Relaxed structures: TaWCN

The amount of Nb in TaWCN was varied, by putting it in place of one Ta atom in cells of 32 and 16 atoms. In each cell the atoms and the lattice relaxed.

TaWCN (Pmm2), relaxed in r2SCAN (VASP):
{"group": "Pmm2", "cell": {"a": 2.861, "b": 2.947, "c": 5.079}, "sites": [["C", "1a", 0, 0, 0.6752], ["N", "1b", 0, 0.5, 0.1615], ["Ta", "1d", 0.5, 0.5, 0.5006], ["W", "1c", 0.5, 0, 0.996]]}

Nb substituting for Ta in TaWCN (Pmm2), 12.5% Nb, relaxed in r2SCAN (VASP):
{"group": "Fmm2", "cell": {"a": 11.441, "b": 11.784, "c": 10.165}, "sites": [["C", "16e", 0.125, 0.125, 0.0876], ["C", "16e", 0.125, 0.1254, 0.588], ["N", "8d", 0.125, 0, 0.8308], ["N", "8d", 0.1254, 0, 0.33], ["N", "16e", 0.1249, 0.2499, 0.3308], ["Nb", "4a", 0, 0, 0.5], ["Ta", "4a", 0, 0, 0.0002], ["Ta", "8b", 0.25, 0.25, 0.0003], ["Ta", "8c", 0, 0.2499, 0.5005], ["Ta", "8d", 0.2497, 0, 0.5003], ["W", "8c", 0, 0.1248, 0.2479], ["W", "8c", 0, 0.1252, 0.7479], ["W", "16e", 0.25, 0.125, 0.248]]}

Nb substituting for Ta in TaWCN (Pmm2), 12.5% Nb, relaxed in PBE (VASP):
{"group": "Fmm2", "cell": {"a": 11.481, "b": 11.814, "c": 10.201}, "sites": [["C", "16e", 0.125, 0.1253, 0.5881], ["C", "16e", 0.125, 0.125, 0.0877], ["N", "8d", 0.125, 0, 0.8307], ["N", "8d", 0.1254, 0, 0.33], ["N", "16e", 0.1249, 0.2499, 0.3307], ["Nb", "4a", 0, 0, 0.5001], ["Ta", "4a", 0, 0, 0.0002], ["Ta", "8b", 0.25, 0.25, 0.0003], ["Ta", "8c", 0, 0.2499, 0.5005], ["Ta", "8d", 0.2497, 0, 0.5003], ["W", "8c", 0, 0.1248, 0.2479], ["W", "8c", 0, 0.1252, 0.7478], ["W", "16e", 0.25, 0.125, 0.248]]}

Nb substituting for Ta in TaWCN (Pmm2), 25% Nb, relaxed in r2SCAN (VASP):
{"group": "Fmm2", "cell": {"a": 5.888, "b": 11.438, "c": 10.176}, "sites": [["C", "16e", 0.2492, 0.1251, 0.787], ["N", "8c", 0, 0.1249, 0.0443], ["N", "8c", 0, 0.1254, 0.5449], ["Nb", "4a", 0, 0, 0.3749], ["Ta", "4a", 0, 0, 0.8744], ["Ta", "8c", 0, 0.2497, 0.3748], ["W", "8b", 0.25, 0.25, 0.1269], ["W", "8d", 0.2495, 0, 0.6272]]}

Nb substituting for Ta in TaWCN (Pmm2), 25% Nb, relaxed in PBE (VASP):
{"group": "Fmm2", "cell": {"a": 5.903, "b": 11.475, "c": 10.212}, "sites": [["C", "16e", 0.2494, 0.125, 0.7869], ["N", "8c", 0, 0.1249, 0.0444], ["N", "8c", 0, 0.1253, 0.5449], ["Nb", "4a", 0, 0, 0.3749], ["Ta", "4a", 0, 0, 0.8744], ["Ta", "8c", 0, 0.2497, 0.3748], ["W", "8b", 0.25, 0.25, 0.127], ["W", "8d", 0.2495, 0, 0.6273]]}
